Relaxed structures: Ti2CuAl

One point defect at a time was put into Ti2CuAl: Cu-on-Al antisite; Cu vacancy; Al-on-Cu antisite. The perfect cell has 32 atoms. Its lattice was held, and the atoms relaxed.

A neutral Cu-on-Al antisite in Ti2CuAl (Pmmm), 32-atom cell, relaxed in PBEsol (Quantum ESPRESSO):
{"group": "Fmmm", "cell": {"a": 10.545, "b": 11.519, "c": 15.489}, "sites": [["Al", "4b", 0, 0, 0.5], ["Al", "8c", 0, 0.25, 0.25], ["Al", "8h", 0, 0.2496, 0.5], ["Al", "8i", 0, 0, 0.25], ["Cu", "4a", 0, 0, 0], ["Cu", "8d", 0.25, 0, 0.25], ["Cu", "8e", 0.25, 0.25, 0], ["Cu", "8f", 0.25, 0.25, 0.25], ["Cu", "8g", 0.2497, 0, 0.5], ["Ti", "32p", 0.1263, 0.1235, 0.1235], ["Ti", "32p", 0.1294, 0.1256, 0.3747]]}

A neutral Cu vacancy in Ti2CuAl (Pmmm), 32-atom cell, relaxed in PBEsol (Quantum ESPRESSO):
{"group": "Fmmm", "cell": {"a": 10.545, "b": 11.519, "c": 15.489}, "sites": [["Al", "8d", 0.25, 0, 0.25], ["Al", "8e", 0.25, 0.25, 0], ["Al", "8f", 0.25, 0.25, 0.25], ["Al", "8g", 0.2436, 0, 0], ["Cu", "4a", 0, 0, 0], ["Cu", "8c", 0, 0.25, 0.25], ["Cu", "8h", 0, 0.2391, 0], ["Cu", "8i", 0, 0, 0.2534], ["Ti", "32p", 0.1217, 0.1255, 0.376], ["Ti", "32p", 0.1226, 0.1256, 0.1263]]}

A neutral Al-on-Cu antisite in Ti2CuAl (Pmmm), 32-atom cell, relaxed in PBEsol (Quantum ESPRESSO):
{"group": "Fmmm", "cell": {"a": 10.545, "b": 11.519, "c": 15.489}, "sites": [["Al", "4b", 0, 0, 0.5], ["Al", "8d", 0.25, 0, 0.25], ["Al", "8e", 0.25, 0.25, 0], ["Al", "8f", 0.25, 0.25, 0.25], ["Al", "8g", 0.2432, 0, 0], ["Cu", "4a", 0, 0, 0], ["Cu", "8c", 0, 0.25, 0.25], ["Cu", "8h", 0, 0.2468, 0.5], ["Cu", "8i", 0, 0, 0.2499], ["Ti", "32p", 0.1205, 0.1256, 0.1256], ["Ti", "32p", 0.1246, 0.1255, 0.3741]]}
